Computed properties of Mg4WTe3O16 (C2)

This crystal was built from MgWO4 (P2/c) by replacing 75% of the W by Te in an ordered pattern.

The geometry is from HSE06 (VASP, 520 eV cutoff) under symmetry constraints. Values from r2SCAN (VASP) and the machine-learned potential PET-OMat-S+D3(BJ) follow a separate relaxation.

Computing times, on virtual CPUs of a shared Intel Xeon server
Method | k-points | One run
HSE06 (VASP) | 2×2×2 | 6.6 min on 16 CPUs
r2SCAN (VASP) | 4×4×4 | 2.4 min on 6 CPUs
RS-DDH (VASP) | 2×2×2 | 5.3 min on 12 CPUs
PET-OMat-S+D3(BJ) | n/a | under 1 s on 1 CPU
One run is the wall time to compute the 24-atom cell from scratch, at fixed geometry with those k-points, plus any analysis of its bands, orbitals and charges, which differs between methods. One run of RS-DDH (VASP) leaves out the run for its permittivity. Semilocal runs correct the energies, forces and stresses of HSE06 (VASP) for a coarse k-mesh, and a single run's time leaves them out.

Spin-orbit coupling is left out of the properties listed below, though the crystal holds Te and W. The HSE06 k-mesh is coarse, which can put its gap about 0.1 eV off.

data_Mg4WTe3O16
_symmetry_space_group_name_H-M 'C2'
_symmetry_Int_Tables_number 5
_cell_length_a 9.384
_cell_length_b 11.233
_cell_length_c 6.695
_cell_angle_alpha 90
_cell_angle_beta 131.87
_cell_angle_gamma 90
loop_
_atom_site_label
_atom_site_fract_x
_atom_site_fract_y
_atom_site_fract_z
O1 0.0574 0.0624 0.3534
O2 0.0544 0.5605 0.3475
O3 0.2017 0.6854 0.1606
O4 0.1969 0.1869 0.151
O5 0.2385 0.4253 0.1876
O6 0.2318 0.9278 0.181
O7 0.0149 0.8209 0.3118
O8 0.0147 0.3223 0.316
Mg1 0 0.5476 0
Mg2 0 0.0517 0
Mg3 0.2592 0.2064 0.5034
Te1 0.2545 0.2915 0.0026
W1 0 0.9656 0.5
Te2 0 0.4562 0.5

At 0 K, PET-OMat-S+D3(BJ) finds no imaginary vibration in a supercell of 48 atoms.

Band gap (eV): HSE06 gives 4.29, r2SCAN gives 2.99
Formation energy (eV/atom): HSE06 gives −1.882, r2SCAN gives −2.058
Volume per atom (Å³): HSE06 gives 10.95, r2SCAN gives 10.95, PET-OMat-S+D3(BJ) gives 11.18
Bulk modulus (GPa): PET-OMat-S+D3(BJ) gives 134

In HSE06 the gap is nearly direct in this ordered cell; the conduction edge is mainly O p and Te s.